Relaxed structures: In2Ga2AlN5

In In2Ga2AlN5, one N atom in 25 (next to 2 Ga and 2 In) was replaced by C, Si or As. All runs used one cell of 50 atoms, in which the atoms and the lattice relaxed.

In2Ga2AlN5 (Cm), relaxed in HSE06:
{"group": "Cm", "cell": {"a": 10.904, "b": 3.286, "c": 8.099, "beta": 119.31}, "sites": [["Al", "2a", 0.1913, 0, 0.7848], ["Ga", "2a", 0.1104, 0.5, 0.4177], ["Ga", "2a", 0.4031, 0, 0.6005], ["In", "2a", 0.3031, 0.5, 0.2008], ["In", "2a", 0.4923, 0.5, 0.9924], ["N", "2a", 0.002, 0, 0.7345], ["N", "2a", 0.0983, 0.5, 0.1714], ["N", "2a", 0.2083, 0, 0.5602], ["N", "2a", 0.2735, 0.5, 0.9164], ["N", "2a", 0.4177, 0, 0.3713]]}

In2Ga2AlN5 (Cm), relaxed in PBEsol:
{"group": "Cm", "cell": {"a": 10.91, "b": 3.288, "c": 8.106, "beta": 119.29}, "sites": [["Al", "2a", 0.1913, 0, 0.7849], ["Ga", "2a", 0.1106, 0.5, 0.418], ["Ga", "2a", 0.4026, 0, 0.6004], ["In", "2a", 0.3034, 0.5, 0.2006], ["In", "2a", 0.4924, 0.5, 0.9924], ["N", "2a", 0.0015, 0, 0.7338], ["N", "2a", 0.0986, 0.5, 0.1721], ["N", "2a", 0.2082, 0, 0.5599], ["N", "2a", 0.2731, 0.5, 0.9158], ["N", "2a", 0.4183, 0, 0.3721]]}

In2Ga2AlN5 (Cm), relaxed in r2SCAN+D3(BJ):
{"group": "Cm", "cell": {"a": 10.882, "b": 3.277, "c": 8.091, "beta": 119.23}, "sites": [["Al", "2a", 0.191, 0, 0.7845], ["Ga", "2a", 0.1108, 0.5, 0.4183], ["Ga", "2a", 0.4027, 0, 0.6004], ["In", "2a", 0.3035, 0.5, 0.2006], ["In", "2a", 0.4922, 0.5, 0.9921], ["N", "2a", 0.0018, 0, 0.7336], ["N", "2a", 0.0985, 0.5, 0.1725], ["N", "2a", 0.2084, 0, 0.5605], ["N", "2a", 0.2725, 0.5, 0.915], ["N", "2a", 0.4186, 0, 0.3725]]}

C substituting for N (next to 2 Ga and 2 In) in In2Ga2AlN5 (Cm), 1 in 25, spin-polarized, relaxed in HSE06:
50
Lattice="-3.9755 0 7.0904 5.4743 -8.1807 0.0046 5.4743 8.1807 0.0046" pbc="T T T"
In 5.535 -1.632 0.028
In 5.535 1.632 0.028
In 5.535 -4.897 0.076
In 0.071 0 0.079
In 5.535 4.897 0.076
N 2.147 -3.279 0.59
N 7.614 -1.639 0.619
N 2.15 0 0.6
N 7.614 1.639 0.619
N 2.147 3.279 0.59
Al 2.521 -4.905 1.54
Al 2.531 -1.637 1.528
Al 8.003 0 1.547
Al 2.531 1.637 1.528
Al 2.521 4.905 1.54
N 4.409 -1.648 1.846
N 4.409 1.648 1.846
N 4.388 -4.896 1.893
N 9.868 0 1.896
N 4.388 4.896 1.893
Ga 4.935 -6.534 2.84
Ga 4.953 -3.255 2.835
Ga 4.977 0 2.795
Ga 4.953 3.255 2.835
Ga 4.935 6.534 2.84
N 6.921 -3.275 3.134
N 1.419 -1.651 3.099
N 6.944 0 3.127
N 1.419 1.651 3.099
N 6.921 3.275 3.134
Ga 1.946 -3.26 4.131
Ga 7.425 -1.638 4.146
Ga 1.904 0 4.111
Ga 7.425 1.638 4.146
Ga 1.946 3.26 4.131
C 3.848 0 4.396
N 3.871 -6.527 4.467
N 3.878 -3.22 4.467
N 3.878 3.22 4.467
N 3.871 6.527 4.467
In 4.455 -4.888 5.676
In 4.49 -1.608 5.729
In -1.045 0 5.672
In 4.49 1.608 5.729
In 4.455 4.888 5.676
N 1.129 -6.541 5.899
N 1.1 -3.282 5.869
N 1.06 0 5.864
N 1.1 3.282 5.869
N 1.129 6.541 5.899

C substituting for N (next to 2 Ga and 2 In) in In2Ga2AlN5 (Cm), 1 in 25, spin-polarized, relaxed in PBEsol:
50
Lattice="-3.9762 0 7.0962 5.4758 -8.1837 0.0048 5.4758 8.1837 0.0048" pbc="T T T"
In 5.539 -1.63 0.034
In 5.539 1.63 0.034
In 5.535 -4.9 0.075
In 0.064 0 0.073
In 5.535 4.9 0.075
N 2.15 -3.277 0.596
N 7.621 -1.642 0.62
N 2.148 0 0.605
N 7.621 1.642 0.62
N 2.15 3.277 0.596
Al 2.522 -4.907 1.539
Al 2.531 -1.636 1.532
Al 8.005 0 1.543
Al 2.531 1.636 1.532
Al 2.522 4.907 1.539
N 4.392 -4.9 1.898
N 4.412 -1.648 1.856
N 9.874 0 1.902
N 4.412 1.648 1.856
N 4.392 4.9 1.898
Ga 4.945 -6.54 2.842
Ga 4.959 -3.258 2.835
Ga 4.977 0 2.817
Ga 4.959 3.258 2.835
Ga 4.945 6.54 2.842
N 6.921 -3.275 3.137
N 1.421 -1.65 3.108
N 6.946 0 3.129
N 1.421 1.65 3.108
N 6.921 3.275 3.137
Ga 1.944 -3.264 4.132
Ga 7.424 -1.638 4.146
Ga 1.922 0 4.122
Ga 7.424 1.638 4.146
Ga 1.944 3.264 4.132
C 3.855 0 4.414
N 3.869 -6.531 4.464
N 3.875 -3.239 4.461
N 3.875 3.239 4.461
N 3.869 6.531 4.464
In 4.456 -4.895 5.687
In 4.479 -1.607 5.719
In -1.047 0 5.681
In 4.479 1.607 5.719
In 4.456 4.895 5.687
N 1.125 -6.54 5.895
N 1.102 -3.281 5.87
N 1.06 0 5.866
N 1.102 3.281 5.87
N 1.125 6.54 5.895

C substituting for N (next to 2 Ga and 2 In) in In2Ga2AlN5 (Cm), 1 in 25, spin-polarized, relaxed in r2SCAN:
50
Lattice="-3.9763 0 7.1073 5.4792 -8.1855 0.0066 5.4792 8.1855 0.0066" pbc="T T T"
In 5.541 -1.631 0.034
In 5.541 1.631 0.034
In 5.54 -4.9 0.079
In 0.068 0 0.078
In 5.54 4.9 0.079
N 2.153 -3.28 0.602
N 7.627 -1.641 0.63
N 2.155 0 0.611
N 7.627 1.641 0.63
N 2.153 3.28 0.602
Al 2.525 -4.908 1.546
Al 2.535 -1.638 1.536
Al 2.535 1.638 1.536
Al 2.525 4.908 1.546
Al 8.012 0 1.555
N 4.392 -4.9 1.905
N 4.412 -1.649 1.86
N 9.876 0 1.91
N 4.412 1.649 1.86
N 4.392 4.9 1.905
Ga 4.945 -6.54 2.85
Ga 4.961 -3.258 2.843
Ga 4.982 0 2.814
Ga 4.961 3.258 2.843
Ga 4.945 6.54 2.85
N 6.928 -3.277 3.142
N 1.423 -1.651 3.108
N 6.951 0 3.135
N 1.423 1.651 3.108
N 6.928 3.277 3.142
Ga 1.947 -3.263 4.14
Ga 1.914 0 4.124
Ga 1.947 3.263 4.14
Ga 7.431 -1.638 4.156
Ga 7.431 1.638 4.156
C 3.853 0 4.41
N 3.873 -6.532 4.472
N 3.879 -3.229 4.47
N 3.879 3.229 4.47
N 3.873 6.532 4.472
In 4.458 -4.893 5.694
In 4.489 -1.609 5.739
In -1.048 0 5.687
In 4.489 1.609 5.739
In 4.458 4.893 5.694
N 1.133 -6.543 5.906
N 1.106 -3.282 5.878
N 1.064 0 5.873
N 1.106 3.282 5.878
N 1.133 6.543 5.906

C substituting for N (next to 2 Ga and 2 In) in In2Ga2AlN5 (Cm), 1 in 25, spin-polarized, relaxed in r2SCAN+D3(BJ):
50
Lattice="-3.9646 0 7.0866 5.4624 -8.1592 0.0063 5.4624 8.1592 0.0063" pbc="T T T"
In 5.525 -1.626 0.034
In 5.525 1.626 0.034
In 5.523 -4.884 0.08
In 0.068 0 0.079
In 5.523 4.884 0.08
N 2.148 -3.269 0.6
N 7.604 -1.636 0.628
N 2.149 0 0.61
N 7.604 1.636 0.628
N 2.148 3.269 0.6
Al 2.517 -4.892 1.541
Al 2.527 -1.632 1.531
Al 7.987 0 1.55
Al 2.527 1.632 1.531
Al 2.517 4.892 1.541
N 4.378 -4.884 1.899
N 4.399 -1.643 1.855
N 9.846 0 1.905
N 4.399 1.643 1.855
N 4.378 4.884 1.899
Ga 4.93 -6.519 2.841
Ga 4.946 -3.247 2.835
Ga 4.967 0 2.805
Ga 4.946 3.247 2.835
Ga 4.93 6.519 2.841
N 6.906 -3.266 3.132
N 1.418 -1.646 3.098
N 6.929 0 3.125
N 1.418 1.646 3.098
N 6.906 3.266 3.132
Ga 1.94 -3.253 4.126
Ga 7.407 -1.633 4.142
Ga 1.907 0 4.11
Ga 7.407 1.633 4.142
Ga 1.94 3.253 4.126
C 3.841 0 4.396
N 3.86 -6.51 4.458
N 3.866 -3.218 4.456
N 3.866 3.218 4.456
N 3.86 6.51 4.458
In 4.443 -4.876 5.678
In 4.475 -1.603 5.723
In -1.047 0 5.672
In 4.475 1.603 5.723
In 4.443 4.876 5.678
N 1.13 -6.522 5.888
N 1.102 -3.272 5.86
N 1.06 0 5.854
N 1.102 3.272 5.86
N 1.13 6.522 5.888

Si substituting for N (next to 2 Ga and 2 In) in In2Ga2AlN5 (Cm), 1 in 25, spin-polarized, relaxed in HSE06:
50
Lattice="-4.0223 0 7.1351 5.5353 -8.2213 0.0026 5.5353 8.2213 0.0026" pbc="T T T"
In 5.638 -4.88 0.103
In 0.076 0 0.086
In 5.638 4.88 0.103
N 2.187 -3.294 0.596
N 2.157 0 0.624
N 2.187 3.294 0.596
N 7.679 -1.676 0.682
N 7.679 1.676 0.682
Al 2.566 -1.639 1.536
Al 8.119 0 1.547
Al 2.566 1.639 1.536
Al 2.542 -4.907 1.579
Al 2.542 4.907 1.579
N 4.48 -1.677 1.791
N 4.48 1.677 1.791
N 4.421 -4.9 1.89
N 9.98 0 1.886
N 4.421 4.9 1.89
Ga 5.183 0 2.634
Ga 4.947 -6.541 2.828
Ga 5.008 -3.26 2.85
Ga 5.008 3.26 2.85
Ga 4.947 6.541 2.828
N 1.368 -1.697 3.079
N 7.094 0 3.131
N 1.368 1.697 3.079
N 6.988 -3.299 3.164
N 6.988 3.299 3.164
Ga 1.646 0 4.082
Ga 1.966 -3.275 4.161
Ga 7.508 -1.658 4.172
Ga 7.508 1.658 4.172
Ga 1.966 3.275 4.161
Si 3.86 0 4.447
N 3.902 -6.566 4.477
N 3.923 -3.268 4.493
N 3.923 3.268 4.493
N 3.902 6.566 4.477
In 4.511 -4.95 5.704
In -1.141 0 5.722
In 4.511 4.95 5.704
N 1.108 -3.303 5.892
In 4.637 -1.783 5.915
N 0.953 0 5.902
In 4.637 1.783 5.915
N 1.108 3.303 5.892
N 1.217 -6.539 5.97
N 1.217 6.539 5.97
In 1.596 -1.636 7.101
In 1.596 1.636 7.101

Si substituting for N (next to 2 Ga and 2 In) in In2Ga2AlN5 (Cm), 1 in 25, spin-polarized, relaxed in PBEsol:
50
Lattice="-4.0231 0 7.1412 5.5374 -8.2223 0.0032 5.5374 8.2223 0.0032" pbc="T T T"
In 5.639 -4.88 0.104
In 0.073 0 0.084
In 5.639 4.88 0.104
N 2.191 -3.292 0.601
N 2.157 0 0.631
N 2.191 3.292 0.601
N 7.684 -1.676 0.688
N 7.684 1.676 0.688
Al 2.568 -1.638 1.541
Al 8.124 0 1.546
Al 2.568 1.638 1.541
Al 2.542 -4.906 1.58
Al 2.542 4.906 1.58
N 4.484 -1.676 1.799
N 4.484 1.676 1.799
N 4.425 -4.901 1.896
N 9.988 0 1.894
N 4.425 4.901 1.896
Ga 5.19 0 2.642
Ga 4.954 -6.543 2.832
Ga 4.954 6.543 2.832
Ga 5.016 -3.262 2.852
Ga 5.016 3.262 2.852
N 1.37 -1.697 3.085
N 7.099 0 3.137
N 1.37 1.697 3.085
N 6.989 -3.3 3.169
N 6.989 3.3 3.169
Ga 1.649 0 4.088
Ga 1.965 -3.276 4.163
Ga 7.509 -1.659 4.173
Ga 7.509 1.659 4.173
Ga 1.965 3.276 4.163
N 3.901 -6.566 4.475
N 3.92 -3.273 4.488
Si 3.862 0 4.452
N 3.92 3.273 4.488
N 3.901 6.566 4.475
In 4.511 -4.951 5.714
In -1.148 0 5.73
In 4.511 4.951 5.714
N 1.109 -3.304 5.893
In 4.635 -1.783 5.916
N 0.952 0 5.904
In 4.635 1.783 5.916
N 1.109 3.304 5.893
N 1.22 -6.538 5.969
N 1.22 6.538 5.969
In 1.6 -1.635 7.108
In 1.6 1.635 7.108

Si substituting for N (next to 2 Ga and 2 In) in In2Ga2AlN5 (Cm), 1 in 25, spin-polarized, relaxed in r2SCAN:
50
Lattice="-4.0224 0 7.1528 5.5398 -8.2267 0.0051 5.5398 8.2267 0.0051" pbc="T T T"
In 5.642 -4.882 0.106
In 0.074 0 0.085
In 5.642 4.882 0.106
N 2.194 -3.296 0.607
N 2.162 0 0.636
N 2.194 3.296 0.607
N 7.691 -1.676 0.695
N 7.691 1.676 0.695
Al 2.568 -1.641 1.543
Al 2.568 1.641 1.543
Al 2.545 -4.911 1.586
Al 8.127 0 1.557
Al 2.545 4.911 1.586
N 4.481 -1.678 1.805
N 4.481 1.678 1.805
N 4.424 -4.905 1.903
N 9.988 0 1.901
N 4.424 4.905 1.903
Ga 5.184 0 2.654
Ga 4.958 -6.547 2.839
Ga 4.958 6.547 2.839
Ga 5.015 -3.265 2.859
Ga 5.015 3.265 2.859
N 1.374 -1.697 3.089
N 7.1 0 3.141
N 1.374 1.697 3.089
N 6.995 -3.301 3.173
N 6.995 3.301 3.173
Ga 1.658 0 4.098
Ga 1.967 -3.279 4.17
Ga 7.514 -1.659 4.181
Ga 7.514 1.659 4.181
Ga 1.967 3.279 4.17
N 3.904 -6.571 4.48
N 3.923 -3.277 4.497
Si 3.869 0 4.47
N 3.923 3.277 4.497
N 3.904 6.571 4.48
In 4.514 -4.957 5.722
In -1.148 0 5.737
In 4.514 4.957 5.722
N 1.114 -3.304 5.902
In 4.641 -1.788 5.929
N 0.953 0 5.914
In 4.641 1.788 5.929
N 1.114 3.304 5.902
N 1.226 -6.541 5.978
N 1.226 6.541 5.978
In 1.602 -1.634 7.125
In 1.602 1.634 7.125

Si substituting for N (next to 2 Ga and 2 In) in In2Ga2AlN5 (Cm), 1 in 25, spin-polarized, relaxed in r2SCAN+D3(BJ):
50
Lattice="-4.0105 0 7.1309 5.5229 -8.1994 0.0048 5.5229 8.1994 0.0048" pbc="T T T"
In 5.625 -4.864 0.107
In 0.074 0 0.087
In 5.625 4.864 0.107
N 2.189 -3.285 0.605
N 2.156 0 0.635
N 2.189 3.285 0.605
N 7.668 -1.671 0.693
N 7.668 1.671 0.693
Al 2.562 -1.635 1.539
Al 2.562 1.635 1.539
Al 2.538 -4.894 1.581
Al 8.102 0 1.551
Al 2.538 4.894 1.581
N 4.468 -1.672 1.799
N 4.468 1.672 1.799
N 4.411 -4.888 1.897
N 9.958 0 1.895
N 4.411 4.888 1.897
Ga 5.168 0 2.646
Ga 4.943 -6.526 2.829
Ga 4.943 6.526 2.829
Ga 5.001 -3.253 2.85
Ga 5.001 3.253 2.85
N 1.369 -1.692 3.077
N 7.078 0 3.131
N 1.369 1.692 3.077
N 6.972 -3.29 3.163
N 6.972 3.29 3.163
Ga 1.651 0 4.083
Ga 1.961 -3.267 4.156
Ga 7.489 -1.654 4.167
Ga 7.489 1.654 4.167
Ga 1.961 3.267 4.156
N 3.89 -6.549 4.465
N 3.911 -3.265 4.482
Si 3.855 0 4.456
N 3.911 3.265 4.482
N 3.89 6.549 4.465
In 4.499 -4.94 5.705
In -1.149 0 5.72
In 4.499 4.94 5.705
N 1.11 -3.293 5.883
In 4.627 -1.782 5.911
N 0.947 0 5.893
In 4.627 1.782 5.911
N 1.11 3.293 5.883
N 1.224 -6.519 5.959
N 1.224 6.519 5.959
In 1.598 -1.628 7.101
In 1.598 1.628 7.101

As substituting for N (next to 2 Ga and 2 In) in In2Ga2AlN5 (Cm), 1 in 25, relaxed in HSE06:
50
Lattice="-4.0172 0 7.1115 5.5188 -8.2837 -0.0027 5.5188 8.2837 -0.0027" pbc="T T T"
In 5.628 -4.92 0.084
In 0.048 0 0.051
In 5.628 4.92 0.084
N 2.189 -3.312 0.6
N 2.137 0 0.62
N 2.189 3.312 0.6
N 7.665 -1.695 0.663
N 7.665 1.695 0.663
Al 2.55 -1.649 1.531
Al 8.092 0 1.516
Al 2.55 1.649 1.531
Al 2.537 -4.945 1.566
Al 2.537 4.945 1.566
N 4.455 -1.68 1.809
N 4.455 1.68 1.809
N 4.417 -4.949 1.869
N 9.952 0 1.859
N 4.417 4.949 1.869
Ga 5.141 0 2.62
Ga 4.936 -6.6 2.803
Ga 4.984 -3.306 2.837
Ga 4.984 3.306 2.837
Ga 4.936 6.6 2.803
N 6.96 -3.325 3.14
N 1.381 -1.696 3.086
N 7.044 0 3.102
N 1.381 1.696 3.086
N 6.96 3.325 3.14
Ga 1.966 -3.315 4.146
Ga 7.477 -1.669 4.136
Ga 1.633 0 4.077
Ga 7.477 1.669 4.136
Ga 1.966 3.315 4.146
N 3.885 -6.645 4.442
N 3.885 6.645 4.442
N 3.907 -3.39 4.467
As 3.88 0 4.537
N 3.907 3.39 4.467
In -1.024 -3.244 5.678
In -1.141 0 5.702
In -1.024 3.244 5.678
N 1.196 -6.579 5.933
N 1.107 -3.316 5.878
In 4.598 -1.907 5.854
N 0.96 0 5.894
In 4.598 1.907 5.854
N 1.107 3.316 5.878
N 1.196 6.579 5.933
In 1.584 -1.65 7.092
In 1.584 1.65 7.092

As substituting for N (next to 2 Ga and 2 In) in In2Ga2AlN5 (Cm), 1 in 25, relaxed in PBEsol:
50
Lattice="-4.0183 0 7.1175 5.5212 -8.2857 -0.0022 5.5212 8.2857 -0.0022" pbc="T T T"
In 5.629 -4.921 0.085
In 0.047 0 0.051
In 5.629 4.921 0.085
N 2.192 -3.312 0.605
N 2.139 0 0.627
N 2.192 3.312 0.605
N 7.67 -1.694 0.67
N 7.67 1.694 0.67
Al 2.551 -1.649 1.533
Al 8.097 0 1.516
Al 2.551 1.649 1.533
Al 2.538 -4.945 1.568
Al 2.538 4.945 1.568
N 4.459 -1.681 1.817
N 4.459 1.681 1.817
N 4.42 -4.95 1.875
N 9.96 0 1.867
N 4.42 4.95 1.875
Ga 5.149 0 2.623
Ga 4.944 -6.601 2.806
Ga 4.991 -3.307 2.84
Ga 4.991 3.307 2.84
Ga 4.944 6.601 2.806
N 6.962 -3.326 3.145
N 1.382 -1.698 3.091
N 7.048 0 3.108
N 1.382 1.698 3.091
N 6.962 3.326 3.145
Ga 1.966 -3.315 4.149
Ga 7.478 -1.67 4.137
Ga 1.632 0 4.08
Ga 7.478 1.67 4.137
Ga 1.966 3.315 4.149
N 3.884 -6.647 4.44
N 3.884 6.647 4.44
N 3.905 -3.39 4.464
As 3.879 0 4.537
N 3.905 3.39 4.464
In -1.028 -3.244 5.685
In -1.147 0 5.709
In -1.028 3.244 5.685
N 1.2 -6.581 5.932
N 1.107 -3.318 5.879
In 4.599 -1.909 5.861
N 0.96 0 5.896
In 4.599 1.909 5.861
N 1.107 3.318 5.879
N 1.2 6.581 5.932
In 1.586 -1.65 7.099
In 1.586 1.65 7.099

As substituting for N (next to 2 Ga and 2 In) in In2Ga2AlN5 (Cm), 1 in 25, relaxed in r2SCAN:
50
Lattice="-4.0171 0 7.1295 5.5237 -8.2869 0.0002 5.5237 8.2869 0.0002" pbc="T T T"
In 5.632 -4.921 0.088
In 0.048 0 0.052
In 5.632 4.921 0.088
N 2.195 -3.314 0.611
N 2.143 0 0.632
N 2.195 3.314 0.611
N 7.676 -1.694 0.677
N 7.676 1.694 0.677
Al 2.553 -1.65 1.538
Al 8.101 0 1.527
Al 2.553 1.65 1.538
Al 2.541 -4.948 1.574
Al 2.541 4.948 1.574
N 4.457 -1.681 1.824
N 4.457 1.681 1.824
N 4.42 -4.952 1.882
N 9.96 0 1.875
N 4.42 4.952 1.882
Ga 5.145 0 2.637
Ga 4.947 -6.604 2.813
Ga 4.992 -3.309 2.848
Ga 4.992 3.309 2.848
Ga 4.947 6.604 2.813
N 1.386 -1.696 3.095
N 7.05 0 3.113
N 1.386 1.696 3.095
N 6.968 -3.326 3.15
N 6.968 3.326 3.15
Ga 7.484 -1.67 4.147
Ga 1.641 0 4.092
Ga 7.484 1.67 4.147
Ga 1.968 -3.317 4.156
Ga 1.968 3.317 4.156
N 3.887 -6.649 4.446
N 3.887 6.649 4.446
N 3.908 -3.392 4.473
N 3.908 3.392 4.473
As 3.886 0 4.554
In -1.026 -3.243 5.693
In -1.147 0 5.717
In -1.026 3.243 5.693
N 1.206 -6.581 5.942
N 1.112 -3.317 5.888
In 4.604 -1.912 5.873
N 0.961 0 5.905
In 4.604 1.912 5.873
N 1.112 3.317 5.888
N 1.206 6.581 5.942
In 1.589 -1.649 7.116
In 1.589 1.649 7.116

As substituting for N (next to 2 Ga and 2 In) in In2Ga2AlN5 (Cm), 1 in 25, relaxed in r2SCAN+D3(BJ):
50
Lattice="-4.0053 0 7.1073 5.5066 -8.2601 -0.0004 5.5066 8.2601 -0.0004" pbc="T T T"
In 5.616 -4.903 0.089
In 0.047 0 0.053
In 5.616 4.903 0.089
N 2.19 -3.303 0.609
N 2.137 0 0.632
N 2.19 3.303 0.609
N 7.653 -1.688 0.675
N 7.653 1.688 0.675
Al 2.546 -1.645 1.533
Al 8.075 0 1.521
Al 2.546 1.645 1.533
Al 2.533 -4.932 1.569
Al 2.533 4.932 1.569
N 4.444 -1.676 1.817
N 4.444 1.676 1.817
N 4.407 -4.936 1.875
N 9.93 0 1.868
N 4.407 4.936 1.875
Ga 5.128 0 2.628
Ga 4.932 -6.582 2.803
Ga 4.976 -3.297 2.838
Ga 4.976 3.297 2.838
Ga 4.932 6.582 2.803
N 6.945 -3.316 3.139
N 1.381 -1.691 3.084
N 7.027 0 3.103
N 1.381 1.691 3.084
N 6.945 3.316 3.139
Ga 1.961 -3.305 4.141
Ga 7.458 -1.665 4.131
Ga 1.634 0 4.077
Ga 7.458 1.665 4.131
Ga 1.961 3.305 4.141
N 3.873 -6.627 4.43
N 3.873 6.627 4.43
N 3.895 -3.382 4.457
As 3.872 0 4.541
N 3.895 3.382 4.457
In -1.024 -3.231 5.676
In -1.148 0 5.7
In -1.024 3.231 5.676
N 1.204 -6.559 5.922
N 1.109 -3.306 5.869
In 4.591 -1.907 5.855
N 0.955 0 5.886
In 4.591 1.907 5.855
N 1.109 3.306 5.869
N 1.204 6.559 5.922
In 1.584 -1.643 7.093
In 1.584 1.643 7.093
